Relaxed structures: Ba2H3Br

Shear strain was applied to Ba2H3Br between [11-20] and [1-100]. The strain is the decrease of the right angle between them, in hundredths of a radian. Only the atoms relaxed in the strained cells.

Ba2H3Br (P-3m1), relaxed in AM05 (VASP):
{"group": "P-3m1", "cell": {"a": 4.414, "c": 7.572}, "sites": [["Ba", "2d", "1/3", "2/3", 0.1968], ["Br", "1b", 0, 0, 0.5], ["H", "1a", 0, 0, 0], ["H", "2d", "1/3", "2/3", 0.8517]]}

Ba2H3Br (P-3m1), +1.5% shear strain between [11-20] and [1-100], relaxed in r2SCAN (our DFT code):
{"group": "P-1", "cell": {"a": 4.428, "b": 4.457, "c": 7.623, "alpha": 90.0, "beta": 90.0, "gamma": 119.35}, "sites": [["Ba", "2i", 0.3334, 0.6696, 0.8033], ["Br", "1b", 0, 0, 0.5], ["H", "1a", 0, 0, 0], ["H", "2i", 0.3333, 0.6664, 0.1519]]}

Ba2H3Br (P-3m1), +3% shear strain between [11-20] and [1-100], relaxed in r2SCAN (our DFT code):
{"group": "P-1", "cell": {"a": 4.399, "b": 4.458, "c": 7.623, "alpha": 90.0, "beta": 90.0, "gamma": 118.71}, "sites": [["Ba", "2i", 0.3336, 0.6726, 0.8033], ["Br", "1b", 0, 0, 0.5], ["H", "1a", 0, 0, 0], ["H", "2i", 0.333, 0.666, 0.1519]]}

Ba2H3Br (P-3m1), +3% shear strain between [11-20] and [1-100], relaxed in PBEsol (our DFT code):
{"group": "P-1", "cell": {"a": 4.33, "b": 4.387, "c": 7.469, "alpha": 90.0, "beta": 90.0, "gamma": 118.71}, "sites": [["Ba", "2i", 0.3336, 0.6715, 0.8019], ["Br", "1b", 0, 0, 0.5], ["H", "1a", 0, 0, 0], ["H", "2i", 0.333, 0.6675, 0.1507]]}

Ba2H3Br (P-3m1), +4.5% shear strain between [11-20] and [1-100], relaxed in r2SCAN (our DFT code):
{"group": "P-1", "cell": {"a": 4.371, "b": 4.458, "c": 7.623, "alpha": 90.0, "beta": 90.0, "gamma": 118.05}, "sites": [["Ba", "2i", 0.334, 0.6757, 0.8034], ["Br", "1b", 0, 0, 0.5], ["H", "1a", 0, 0, 0], ["H", "2i", 0.3326, 0.6656, 0.1518]]}

Ba2H3Br (P-3m1), +4.5% shear strain between [11-20] and [1-100], relaxed in PBEsol (our DFT code):
{"group": "P-1", "cell": {"a": 4.301, "b": 4.388, "c": 7.469, "alpha": 90.0, "beta": 90.0, "gamma": 118.05}, "sites": [["Ba", "2i", 0.334, 0.674, 0.802], ["Br", "1b", 0, 0, 0.5], ["H", "1a", 0, 0, 0], ["H", "2i", 0.3326, 0.6679, 0.1506]]}

Ba2H3Br (P-3m1), +4.5% shear strain between [11-20] and [1-100], relaxed in AM05 (VASP):
{"group": "P-1", "cell": {"a": 4.328, "b": 4.415, "c": 7.571, "alpha": 90.0, "beta": 90.0, "gamma": 118.05}, "sites": [["Ba", "2i", 0.334, 0.6753, 0.8034], ["Br", "1b", 0, 0, 0.5], ["H", "1a", 0, 0, 0], ["H", "2i", 0.3325, 0.6664, 0.1483]]}

Ba2H3Br (P-3m1), +4.5% shear strain between [11-20] and [1-100], relaxed in r2SCAN+D4 (our DFT code):
{"group": "P-1", "cell": {"a": 4.349, "b": 4.436, "c": 7.598, "alpha": 90.0, "beta": 90.0, "gamma": 118.05}, "sites": [["Ba", "2i", 0.3339, 0.6751, 0.8033], ["Br", "1b", 0, 0, 0.5], ["H", "1a", 0, 0, 0], ["H", "2i", 0.3327, 0.6661, 0.152]]}
